Monoclinic SnZn4SSe4 from first principles

SnZn4SSe4 was derived from SnGe4SSe4 (C2/m; itself made from GeSe by substitution) by replacing Ge by Zn.

How was it computed?
Structure relaxed by PBEsol in the program VASP. Relaxed separately: the machine-learned potential PET-OMat-S.

Computing times, on virtual CPUs of a shared server
Method | k-points | One run
PBEsol (VASP) | 8×8×8 | 4.5 min on 12 CPUs
PET-OMat-S | n/a | under 1 s on 1 CPU
One run is the wall time to compute the 10-atom cell from scratch, at fixed geometry with those k-points, plus any analysis of its bands, orbitals and charges, which differs between methods.

A machine-learned potential finds that this structure, once disturbed, distorts and gains at least 75 meV per atom. The density of states is a broadened average over interpolated bands, and can be 20% or more from the value at the Fermi level itself. The formation energy's elemental references include the S8 molecule.

Where are the atoms?
The crystal is monoclinic (C2/m). Its primitive cell in extended XYZ format, in Å:
10
Lattice="-3.793 0 0 1.8965 6.2723 0.0198 1.8965 1.674 -8.1452" pbc="T T T"
S 0 3.973 -4.063
Zn 1.896 5.507 -3.267
Zn 0 5.156 -6.267
Zn 0 2.791 -1.858
Zn -1.896 2.439 -4.858
Se 1.896 3.573 -7.158
Se -1.896 1.18 -2.589
Se 1.896 6.766 -5.537
Se -1.896 4.374 -0.967
Sn -1.896 0 0

What does the calculation predict?
Method | Formation energy (eV/atom) | Volume per atom (Å³) | Bulk modulus (GPa) | Density of states at E_F (states/eV per atom)
PBEsol | −0.442 | 19.39 | n/a | 0.11
PET-OMat-S | −0.423 | 20.87 | 41 | n/a

It has no band gap in PBEsol.

What is known of its stability?
At 0 K, PET-OMat-S finds it unstable, with imaginary vibration at the zone centre (down to 65i cm⁻¹).